Relaxed structures: MgS

In MgS, a fraction x of the Mg atoms was replaced by Cd. Every composition used one cell of 8 atoms with 4 of these sites, and the atoms and the lattice relaxed.

MgS (F-43m), relaxed in PBEsol+D4 (our DFT code):
{"group": "F-43m", "cell": {"a": 5.622}, "sites": [["Mg", "4a", 0, 0, 0], ["S", "4c", 0.25, 0.25, 0.25]]}

Mg3CdS4 (P-43m), relaxed in r2SCAN+D4 (our DFT code):
{"group": "P-43m", "cell": {"a": 5.694}, "sites": [["Cd", "1a", 0, 0, 0], ["Mg", "3c", 0, 0.5, 0.5], ["S", "4e", 0.2568, 0.2568, 0.2568]]}

MgCdS2 (P-4m2), relaxed in PBEsol+D4 (our DFT code):
{"group": "P-4m2", "cell": {"a": 4.049, "c": 5.652}, "sites": [["Cd", "1a", 0, 0, 0], ["Mg", "1c", 0.5, 0.5, 0.5], ["S", "2g", 0, 0.5, 0.7385]]}

MgCdS2 (P-4m2), relaxed in r2SCAN+D4 (our DFT code):
{"group": "P-4m2", "cell": {"a": 4.073, "c": 5.719}, "sites": [["Cd", "1a", 0, 0, 0], ["Mg", "1c", 0.5, 0.5, 0.5], ["S", "2g", 0, 0.5, 0.7364]]}

MgCdS2 (P-4m2), relaxed in LDA (CP2K):
{"group": "P-4m2", "cell": {"a": 4.067, "c": 5.655}, "sites": [["Cd", "1a", 0, 0, 0], ["Mg", "1c", 0.5, 0.5, 0.5], ["S", "2g", 0, 0.5, 0.7399]]}

MgCd3S4 (P-43m), relaxed in r2SCAN+D4 (our DFT code):
{"group": "P-43m", "cell": {"a": 5.801}, "sites": [["Cd", "3d", 0, 0, 0.5], ["Mg", "1b", 0.5, 0.5, 0.5], ["S", "4e", 0.2566, 0.2566, 0.7434]]}

CdS (F-43m), relaxed in PBEsol+D4 (our DFT code):
{"group": "F-43m", "cell": {"a": 5.788}, "sites": [["Cd", "4a", 0, 0, 0], ["S", "4c", 0.25, 0.25, 0.25]]}
